Relaxed structures: Pd2AgSn

One point defect at a time was put into Pd2AgSn: Ag vacancy; Pd-on-Sn antisite. The perfect cell has 32 atoms. Its lattice was held, and the atoms relaxed.

A neutral Ag vacancy in Pd2AgSn (P4/mmm), 32-atom cell, relaxed in PBEsol:
{"group": "I4/mmm", "cell": {"a": 8.33, "c": 15.083}, "sites": [["Ag", "2b", 0, 0, 0.5], ["Ag", "4c", 0, 0.5, 0], ["Ag", "4d", 0, 0.5, 0.25], ["Ag", "4e", 0, 0, 0.2514], ["Pd", "16n", 0, 0.2475, 0.1245], ["Pd", "16n", 0, 0.2502, 0.3765], ["Sn", "8f", 0.25, 0.25, 0.25], ["Sn", "8h", 0.2413, 0.2413, 0]]}

A neutral Ag vacancy in Pd2AgSn (P4/mmm), 32-atom cell, relaxed in r2SCAN (doubtful: it relaxed to a cell whose proportions differ from the given one's by over 8%):
{"group": "I4/mmm", "cell": {"a": 8.709, "c": 14.2}, "sites": [["Ag", "2b", 0, 0, 0.5], ["Ag", "4c", 0, 0.5, 0], ["Ag", "4d", 0, 0.5, 0.25], ["Ag", "4e", 0, 0, 0.2521], ["Pd", "16n", 0, 0.2443, 0.1228], ["Pd", "16n", 0, 0.2512, 0.3765], ["Sn", "8f", 0.25, 0.25, 0.25], ["Sn", "8h", 0.2456, 0.2456, 0]]}

A neutral Pd-on-Sn antisite in Pd2AgSn (P4/mmm), 32-atom cell, relaxed in PBEsol:
{"group": "I4/mmm", "cell": {"a": 8.33, "c": 15.083}, "sites": [["Ag", "8f", 0.25, 0.25, 0.25], ["Ag", "8h", 0.2426, 0.2426, 0], ["Pd", "2a", 0, 0, 0], ["Pd", "16n", 0, 0.2473, 0.3762], ["Pd", "16n", 0, 0.2529, 0.1265], ["Sn", "2b", 0, 0, 0.5], ["Sn", "4c", 0, 0.5, 0], ["Sn", "4d", 0, 0.5, 0.25], ["Sn", "4e", 0, 0, 0.2462]]}

A neutral Pd-on-Sn antisite in Pd2AgSn (P4/mmm), 32-atom cell, relaxed in r2SCAN (doubtful: it relaxed to a cell whose proportions differ from the given one's by over 8%):
{"group": "I4/mmm", "cell": {"a": 8.709, "c": 14.2}, "sites": [["Ag", "8f", 0.25, 0.25, 0.25], ["Ag", "8h", 0.2419, 0.2419, 0.5], ["Pd", "2b", 0, 0, 0.5], ["Pd", "16n", 0, 0.2454, 0.1233], ["Pd", "16n", 0, 0.256, 0.3725], ["Sn", "2a", 0, 0, 0], ["Sn", "4c", 0, 0.5, 0], ["Sn", "4d", 0, 0.5, 0.25], ["Sn", "4e", 0, 0, 0.2571]]}
